Relaxed structures: CsCuO

The amount of F in CsCuO was varied, by putting it in place of one O atom in cells of 36, 24 and 12 atoms. In each cell the atoms and the lattice relaxed.

CsCuO (Cmcm), relaxed in PBEsol (Quantum ESPRESSO):
{"group": "Cmcm", "cell": {"a": 5.889, "b": 10.358, "c": 4.959}, "sites": [["Cs", "4c", 0, 0.3124, 0.75], ["Cu", "4a", 0, 0, 0], ["O", "4c", 0, 0.1282, 0.25]]}

F substituting for O in CsCuO (Cmcm), 8.33% F, relaxed in PBEsol (Quantum ESPRESSO):
{"group": "Imm2", "cell": {"a": 9.905, "b": 17.698, "c": 10.359}, "sites": [["Cs", "2a", 0, 0, 0.5622], ["Cs", "2b", 0, 0.5, 0.0538], ["Cs", "4c", 0.2387, 0, 0.1944], ["Cs", "4d", 0, 0.1681, 0.0603], ["Cs", "4d", 0, 0.3311, 0.5617], ["Cs", "8e", 0.247, 0.3336, 0.1855], ["Cu", "4c", 0.1201, 0.5, 0.3685], ["Cu", "4c", 0.1242, 0, 0.8819], ["Cu", "8e", 0.1249, 0.1671, 0.3729], ["Cu", "8e", 0.1251, 0.3329, 0.872], ["F", "2b", 0, 0.5, 0.5356], ["O", "2a", 0, 0, 0.0118], ["O", "4c", 0.2436, 0, 0.751], ["O", "4d", 0, 0.1666, 0.5016], ["O", "4d", 0, 0.3339, 0.0002], ["O", "8e", 0.2495, 0.1677, 0.2439]]}

F substituting for O in CsCuO (Cmcm), 12.5% F, spin-polarized, relaxed in PBEsol (Quantum ESPRESSO):
{"group": "Cmm2", "cell": {"a": 9.883, "b": 11.811, "c": 10.389}, "sites": [["Cs", "2a", 0, 0, 0.1872], ["Cs", "2b", 0, 0.5, 0.1754], ["Cs", "4c", 0.25, 0.25, 0.3092], ["Cs", "4d", 0.2405, 0, 0.8172], ["Cs", "4e", 0, 0.253, 0.6851], ["Cu", "4d", 0.1187, 0.5, 0.4859], ["Cu", "4d", 0.125, 0, 0.5056], ["Cu", "8f", 0.125, 0.2493, 0.9972], ["F", "2b", 0, 0.5, 0.6773], ["O", "2a", 0, 0, 0.6343], ["O", "4c", 0.25, 0.25, 0.8689], ["O", "4d", 0.24, 0, 0.3715], ["O", "4e", 0, 0.249, 0.1253]]}

F substituting for O in CsCuO (Cmcm), 25% F, relaxed in PBEsol (Quantum ESPRESSO):
12
Lattice="0 0 5.9184 -4.9484 -5.2652 -2.9592 4.9484 -5.2652 -2.9592" pbc="T T T"
Cs 1.237 -8.661 -2.973
O -1.278 -6.626 -2.973
Cu 0.04 -5.363 -2.973
Cu 2.434 -5.363 -2.973
O 1.237 -9.197 -0.014
Cs -1.072 -7.221 -0.014
Cs 1.237 -3.255 -0.014
O -1.196 -1.36 -0.014
Cu -2.469 -5.264 2.945
Cu 4.943 -5.264 2.945
F 1.237 -3.653 2.945
Cs -1.402 -1.955 2.945
